Mg2Co2ZnO5 (P1)

The starting structure is that of Mg3Fe2O5 (Cm), with Fe replaced by Co, and the Mg on one of its sites replaced by Zn.

VASP relaxed the atoms and the lattice in PBE+U, with PBE PAW potentials (O, Mg, Co, Zn), a 520 eV cutoff, Gaussian smearing of 0.05 eV, U = 3.32 eV on Co d and 5×5×3 k-points along the computed cell's own vectors. r2SCAN was run once at that geometry, with no U, from the same starting spins. The spins are collinear and spin–orbit coupling is left out, so no moment has an orbital part. An atom's moment is the part within a sphere round it, so the atoms' moments needn't add up to the cell's. In a test, such moments on V to Ni lay typically 0.2 to 0.4 μB from measured ordered moments. In a test, a search of spin orders like the one below ended with antiparallel spins for three in four known antiferromagnets, and with parallel ones for seven in eight ferromagnets.

Computing times, on virtual CPUs of a shared Intel Xeon server
Method | k-points | Work | Runs | Total CPU time
PBE+U (VASP) | 5×5×3 | 1 cell of 20 atoms, relaxed | 10 | 11 h
r2SCAN (VASP) | 5×5×3 | 1 cell of 20 atoms, fixed geometry | 1 | 89 min
A total includes any relaxation, mostly from another method's geometry, and further runs for band edges, spin states, other properties or references, whose cells and meshes can differ.

The relaxed crystal lies within 0.1 Å of the higher symmetry Cm. In a test of crystals so near a higher symmetry, about one in twenty had stopped over 1 meV per atom short of its minimum. The PBE+U formation energy is against the pure elements, each relaxed by the same method but with no U on Co. It includes the fitted corrections of Wang et al. (2021) that the Materials Project uses: −0.687 eV for each O and −1.638 eV for each Co. In a test on known compounds, such values lay typically 0.05 eV per atom from measured enthalpies, and over 0.18 in one case of ten. It doesn't show whether the crystal is stable against other compounds.

The crystal is triclinic (P1). Its 20-atom cell in fractional coordinates:
a, b, c = 5.233, 5.252, 8.014 Å; α, β, γ = 70.83°, 70.8°, 80.44°
O 0.7479 0.9562 0.8522
O 0.252 0.2492 0.7505
O 0.2498 0.6511 0.9505
O 0.7429 0.5513 0.6473
O 0.2477 0.8463 0.5472
O 0.2479 0.4562 0.3522
O 0.752 0.7492 0.2505
O 0.7498 0.1511 0.4505
O 0.2429 0.0513 0.1473
O 0.7477 0.3463 0.0472
Mg 0.4996 0.4989 0.4989
Mg 0.4958 0.3037 0.8997
Mg 0.9996 0.9989 0.9989
Mg 0.9958 0.8037 0.3997
Co 0.0007 0.2015 0.5999
Co 0.4983 0.9002 0.7
Co 0.5007 0.7015 0.0999
Co 0.9983 0.4002 0.2
Zn 0.9944 0.6018 0.7984
Zn 0.4944 0.1018 0.2984

Spin moments in μB, in the same order of atoms:
PBE+U: −0.04 0.00 −0.03 0.00 0.00 0.04 0.00 0.03 0.00 0.00 0.00 0.00 0.00 0.00 2.68 −2.68 −2.68 2.68 −0.01 0.01
r2SCAN: −0.07 0.01 −0.06 0.00 −0.01 0.07 −0.01 0.06 0.00 0.01 0.00 0.00 0.00 0.00 2.60 −2.60 −2.60 2.60 −0.01 0.01

Net spin moment of the 20-atom cell: PBE+U gives 0.00 μB, r2SCAN gives 0.00 μB
Formation energy: PBE+U gives −2.065 eV/atom
Volume: PBE+U gives 9.80 Å³ per atom

In PBE+U the state given has antiparallel spins that cancel, and a gap at the computed k-points. Its spins started with sizes of 4 μB on Co. The cell was doubled to hold this order. The crystal was first relaxed from a start with parallel spins, and two other patterns of signs were then tried at that geometry. The lower lay 157 meV per atom of Co below the first state, so it was relaxed in its turn and is the one given. The first had parallel spins, with a net moment of 12.00 μB for this cell. An order that wasn't tried may lie lower. The relaxation kept the symmetry of the atoms and their starting spins. Any distortions of under 0.02 Å were then averaged out. The crystal started in the space group Cm and ended in P1. That change may belong to this one state at 0 K, and need not be seen in a sample.